Relaxed structures: In3Te4

In In3Te4, one In atom in 12 (site 1 of 2) was replaced by Cd, Pb or Bi. All runs used one cell of 28 atoms, in which the atoms and the lattice relaxed.

Cd substituting for In (site 1 of 2) in In3Te4 (R-3m), 1 in 12, relaxed in r2SCAN+D3(BJ):
{"group": "R-3m", "cell": {"a": 8.537, "c": 41.051}, "sites": [["Cd", "3a", 0, 0, 0], ["In", "6c", 0, 0, 0.4237], ["In", "9e", 0, 0.5, 0], ["In", "18h", 0.0002, 0.5001, 0.5739], ["Te", "6c", 0, 0, 0.1282], ["Te", "6c", 0, 0, 0.291], ["Te", "18h", 0.0007, 0.5003, 0.7091], ["Te", "18h", 0.0025, 0.5013, 0.1276]]}

Cd substituting for In (site 1 of 2) in In3Te4 (R-3m), 1 in 12, relaxed in rVV10:
{"group": "R-3m", "cell": {"a": 8.772, "c": 40.49}, "sites": [["Cd", "3a", 0, 0, 0], ["In", "6c", 0, 0, 0.4263], ["In", "9e", 0, 0.5, 0], ["In", "18h", 0.0004, 0.5002, 0.5713], ["Te", "6c", 0, 0, 0.1323], ["Te", "6c", 0, 0, 0.2894], ["Te", "18h", 0.0023, 0.5011, 0.7103], ["Te", "18h", 0.0024, 0.5012, 0.1316]]}

Pb substituting for In (site 1 of 2) in In3Te4 (R-3m), 1 in 12, relaxed in r2SCAN+D3(BJ):
{"group": "R-3m", "cell": {"a": 8.591, "c": 41.101}, "sites": [["In", "6c", 0, 0, 0.4275], ["In", "9e", 0, 0.5, 0], ["In", "18h", 0.0003, 0.5002, 0.4255], ["Pb", "3a", 0, 0, 0], ["Te", "6c", 0, 0, 0.1273], ["Te", "6c", 0, 0, 0.2909], ["Te", "18h", 0.0029, 0.5015, 0.8718], ["Te", "18h", 0.0104, 0.5052, 0.2892]]}

Pb substituting for In (site 1 of 2) in In3Te4 (R-3m), 1 in 12, relaxed in rVV10:
{"group": "R-3m", "cell": {"a": 8.814, "c": 40.799}, "sites": [["In", "6c", 0, 0, 0.4302], ["In", "9e", 0, 0.5, 0], ["In", "18h", 0.0001, 0.5, 0.5721], ["Pb", "3a", 0, 0, 0], ["Te", "6c", 0, 0, 0.131], ["Te", "6c", 0, 0, 0.2896], ["Te", "18h", 0.0031, 0.5015, 0.8681], ["Te", "18h", 0.0097, 0.5048, 0.288]]}

Bi substituting for In (site 1 of 2) in In3Te4 (R-3m), 1 in 12, relaxed in r2SCAN+D3(BJ):
{"group": "R-3m", "cell": {"a": 8.59, "c": 41.123}, "sites": [["Bi", "3a", 0, 0, 0], ["In", "6c", 0, 0, 0.4287], ["In", "9e", 0, 0.5, 0], ["In", "18h", 0.001, 0.5005, 0.4259], ["Te", "6c", 0, 0, 0.1275], ["Te", "6c", 0, 0, 0.2906], ["Te", "18h", 0.0036, 0.5018, 0.8713], ["Te", "18h", 0.0072, 0.5036, 0.2896]]}

Bi substituting for In (site 1 of 2) in In3Te4 (R-3m), 1 in 12, relaxed in rVV10:
{"group": "R-3m", "cell": {"a": 8.81, "c": 40.907}, "sites": [["Bi", "3a", 0, 0, 0], ["In", "6c", 0, 0, 0.4315], ["In", "9e", 0, 0.5, 0], ["In", "18h", 0.0006, 0.5003, 0.428], ["Te", "6c", 0, 0, 0.1311], ["Te", "6c", 0, 0, 0.2893], ["Te", "18h", 0.0043, 0.5021, 0.8678], ["Te", "18h", 0.0058, 0.5029, 0.2885]]}
